Crystal record: Ag7Au2Cu6 (R3)

Ag7Au2Cu6 was derived from Au3Cu2 (P-3m1) by replacing 77.8% of the Au by Ag in an ordered pattern.

How was it computed?
PBEsol: plane-wave DFT (VASP), gave the structure
PET-MAD-S 1.6: machine-learned potential, relaxed for itself

Computing times, on virtual CPUs of a shared Intel Xeon server
Method | k-points | One run
PBEsol (VASP) | 5×5×5 | 2.8 min on 4 CPUs
PET-MAD-S 1.6 | n/a | under 1 s on 1 CPU
One run is the wall time to compute the 15-atom cell from scratch, at fixed geometry with those k-points, plus any analysis of its bands, orbitals and charges, which differs between methods.

The density of states is a broadened average over interpolated bands, and can be 20% or more from the value at the Fermi level itself.

Where are the atoms?
data_Ag7Au2Cu6
_symmetry_space_group_name_H-M 'R3'
_symmetry_Int_Tables_number 146
_cell_length_a 7.303
_cell_length_b 7.303
_cell_length_c 15.568
_cell_angle_alpha 90
_cell_angle_beta 90
_cell_angle_gamma 120
loop_
_atom_site_label
_atom_site_fract_x
_atom_site_fract_y
_atom_site_fract_z
Cu1 0 0 0.7168
Cu2 0 0 0.0488
Cu3 0 0 0.3846
Cu4 0.3369 0.0004 0.2834
Ag1 0.3303 0.3305 0.3328
Au1 0 0 0.8821
Ag2 0 0 0.2164
Au2 0 0 0.5502
Ag3 0.3329 0.0001 0.1175

What does the calculation predict?
Method | Formation energy (eV/atom) | Volume per atom (Å³) | Density of states within 0.4 eV of E_F (states/eV per atom)
PBEsol | 0.181 | 15.98 | 0.30
PET-MAD-S 1.6 | 0.181 | 16.36 | n/a

It has no band gap in PBEsol.

What is known of its stability?
At 0 K, PET-MAD-S 1.6 finds almost no stiffness against one strain. In PBEsol it is unstable against its elements.